Computed properties of CaMg5Te6 (Cm)

The starting structure is that of MgTe (P6_3mc), with 1/6 of the Mg replaced by Ca in one ordered arrangement.

Method
Structure relaxed by PBEsol in the program VASP. Relaxed separately: the machine-learned potential PET-OMat-S+D3(BJ).

Computing times, on virtual CPUs of a shared server
Method | k-points | One run
PBEsol (VASP) | 6×4×6 | not given
MS2 (GPAW) | 6×4×6 | 19 min on 8 CPUs
HSEsol (VASP) | 3×2×3 | not given
PET-OMat-S+D3(BJ) | n/a | under 1 s on 1 CPU
One run is the wall time to compute the 12-atom cell from scratch, at fixed geometry with those k-points, plus any analysis of its bands, orbitals and charges, which differs between methods.

Properties
Method | Formation energy (eV/atom) | Bulk modulus (GPa)
PBEsol | −0.900 | n/a
PET-OMat-S+D3(BJ) | −0.888 | 35

Stability
At 0 K, PET-OMat-S+D3(BJ) finds a vibration that is very soft or unstable.

Structure
The crystal is monoclinic (Cm). Its primitive cell in POSCAR format:
CaMg5Te6
1.0
0 -4.6174 0
0.0144 0 7.4371
-12.1796 2.3087 -0.0231
Mg Ca Te
5 1 6
Direct
0.4487 0.9954 0.8974
0.8916 0.4949 0.7833
0.2199 0.4959 0.4398
0.1059 0.9986 0.2117
0.5552 0.4938 0.1103
0.7793 0.9886 0.5586
0.4455 0.3717 0.8909
0.8978 0.8695 0.7955
0.7793 0.3999 0.5586
0.2115 0.8675 0.423
0.1101 0.374 0.2201
0.5553 0.8703 0.1107

Ca has 4 Te at 2.98 to 3.06 Å; Mg has 4 Te at 2.75 to 2.82 Å.